Relaxed structures: HfZr2S6

Films of HfZr2S6 with (11-20) faces were cut to different thicknesses. Each has the bulk's composition, and bare surfaces. The in-plane lattice was held at the bulk's, and all atoms relaxed.

HfZr2S6 (P-3m1), relaxed in r2SCAN (VASP):
{"group": "P-3m1", "cell": {"a": 4.701, "c": 9.151}, "sites": [["Hf", "1a", 0, 0, 0], ["S", "2c", 0, 0, 0.276], ["S", "2d", "1/3", "2/3", 0.0504], ["S", "2d", "1/3", "2/3", 0.6123], ["Zr", "2d", "1/3", "2/3", 0.3316]]}

The (11-20) surface of HfZr2S6 (P-3m1), 4.7 Å film, relaxed in r2SCAN (VASP):
18
Lattice="9.1422 0 0 0 8.146 0 0 0 15.3456" pbc="T T F"
S 3.712 1.233 6.313
S 8.512 1.496 6.302
S 6.797 3.97 6.321
S 2.345 4.176 6.321
S 0.63 6.65 6.302
S 5.431 6.913 6.313
Zr 6.111 1.379 7.141
Zr 3.031 6.767 7.141
Hf 0 4.073 7.184
Hf 0 0 8.162
Zr 3.031 2.694 8.205
Zr 6.111 5.452 8.205
S 2.345 0.103 9.025
S 0.63 2.577 9.044
S 5.431 2.84 9.032
S 3.712 5.306 9.032
S 8.512 5.569 9.044
S 6.797 8.043 9.025

The (11-20) surface of HfZr2S6 (P-3m1), 4.7 Å film, relaxed in PBEsol (GPAW):
18
Lattice="8.6748 0 0 0 8.1215 0 0 0 15.3456" pbc="T T F"
S 3.44 1.21 6.296
S 8.152 1.506 6.279
S 6.353 3.942 6.297
S 2.322 4.18 6.297
S 0.523 6.616 6.279
S 5.234 6.912 6.296
Zr 5.795 1.373 7.118
Zr 2.879 6.749 7.118
Hf 0 4.061 7.153
Hf 0 0 8.193
Zr 2.879 2.688 8.227
Zr 5.795 5.434 8.227
S 2.322 0.119 9.049
S 5.234 2.851 9.049
S 3.44 5.271 9.049
S 6.353 8.002 9.049
S 0.523 2.555 9.067
S 8.152 5.567 9.067

The (11-20) surface of HfZr2S6 (P-3m1), 7.0 Å film, relaxed in r2SCAN (VASP):
27
Lattice="9.1422 0 0 0 8.146 0 0 0 17.6913" pbc="T T F"
S 7.071 3.941 5.511
S 2.071 4.205 5.511
S 3.995 1.619 6.485
S 5.147 6.526 6.485
S 8.794 1.467 6.649
S 0.348 6.679 6.649
Zr 6.384 1.979 6.753
Hf 0 4.073 6.782
Zr 2.758 6.167 6.753
Hf 0 0 8.846
S 6.585 0.256 8.846
Zr 3.483 2.171 8.846
S 1.046 2.799 8.846
S 5.899 3.296 8.846
S 3.243 4.85 8.846
S 8.096 5.347 8.846
Zr 5.659 5.975 8.846
S 2.558 7.89 8.846
Zr 6.384 1.979 10.938
Hf 0 4.073 10.91
Zr 2.758 6.167 10.938
S 8.794 1.467 11.043
S 0.348 6.679 11.043
S 3.995 1.619 11.207
S 5.147 6.526 11.207
S 7.071 3.941 12.18
S 2.071 4.205 12.18

The (11-20) surface of HfZr2S6 (P-3m1), 7.0 Å film, relaxed in PBEsol (GPAW):
27
Lattice="8.6748 0 0 0 8.1215 0 0 0 17.6913" pbc="T T F"
S 6.601 3.932 5.54
S 2.073 4.189 5.54
S 3.648 1.534 6.484
S 5.027 6.587 6.484
S 8.42 1.428 6.567
S 0.254 6.693 6.567
Zr 6.035 1.909 6.713
Zr 2.639 6.213 6.713
Hf 0 4.061 6.796
Hf 0 0 8.846
S 6.149 0.318 8.846
Zr 3.308 2.154 8.846
S 0.87 2.678 8.846
S 5.692 3.279 8.846
S 2.983 4.842 8.846
S 7.805 5.443 8.846
Zr 5.367 5.968 8.846
S 2.526 7.803 8.846
Hf 0 4.061 10.895
Zr 6.035 1.909 10.979
Zr 2.639 6.213 10.979
S 8.42 1.428 11.124
S 0.254 6.693 11.124
S 3.648 1.534 11.207
S 5.027 6.587 11.207
S 6.601 3.932 12.152
S 2.073 4.189 12.152

The (11-20) surface of HfZr2S6 (P-3m1), 9.4 Å film, relaxed in r2SCAN (VASP):
36
Lattice="9.1422 0 0 0 8.146 0 0 0 20.0369" pbc="T T F"
S 3.703 1.235 5.737
S 8.504 1.491 5.684
S 6.779 3.972 5.737
S 2.363 4.174 5.737
S 0.639 6.655 5.684
S 5.439 6.911 5.737
Zr 6.108 1.382 6.539
Zr 3.034 6.763 6.539
Hf 0 4.073 6.554
Hf 0 0 7.556
Zr 3.027 2.697 7.64
Zr 6.115 5.449 7.64
S 2.341 0.098 8.426
S 0.607 2.573 8.415
S 5.439 2.839 8.441
S 3.703 5.307 8.441
S 8.535 5.573 8.415
S 6.801 8.048 8.426
S 3.703 1.234 11.596
S 8.535 1.5 11.622
S 6.801 3.975 11.61
S 2.341 4.171 11.61
S 0.607 6.646 11.622
S 5.439 6.912 11.596
Zr 6.115 1.376 12.397
Zr 3.027 6.77 12.397
Hf 0 4.073 12.481
Hf 0 0 13.483
Zr 3.034 2.69 13.497
Zr 6.108 5.455 13.497
S 2.363 0.101 14.3
S 5.439 2.838 14.3
S 3.703 5.308 14.3
S 6.779 8.045 14.3
S 0.639 2.582 14.352
S 8.504 5.564 14.352

The (11-20) surface of HfZr2S6 (P-3m1), 9.4 Å film, relaxed in PBEsol (GPAW):
36
Lattice="8.6748 0 0 0 8.1215 0 0 0 20.0369" pbc="T T F"
S 8.074 1.505 5.669
S 0.601 6.616 5.669
S 3.396 1.202 5.928
S 6.281 3.964 5.894
S 2.394 4.158 5.894
S 5.279 6.919 5.928
Hf 0 4.061 6.547
Zr 5.767 1.407 6.669
Zr 2.907 6.715 6.669
Hf 0 0 7.584
Zr 2.841 2.699 7.881
Zr 5.833 5.423 7.881
S 0.421 2.536 8.462
S 8.254 5.585 8.462
S 2.252 0.081 8.602
S 5.235 2.836 8.631
S 3.44 5.285 8.631
S 6.423 8.04 8.602
S 3.44 1.225 11.406
S 6.423 3.98 11.435
S 2.252 4.142 11.435
S 5.235 6.897 11.406
S 8.254 1.525 11.575
S 0.421 6.597 11.575
Zr 5.833 1.362 12.156
Zr 2.841 6.76 12.156
Hf 0 4.061 12.453
Zr 2.907 2.654 13.368
Zr 5.767 5.467 13.368
Hf 0 0 13.49
S 2.394 0.097 14.143
S 5.279 2.858 14.109
S 3.396 5.263 14.109
S 6.281 8.024 14.143
S 0.601 2.556 14.367
S 8.074 5.566 14.367
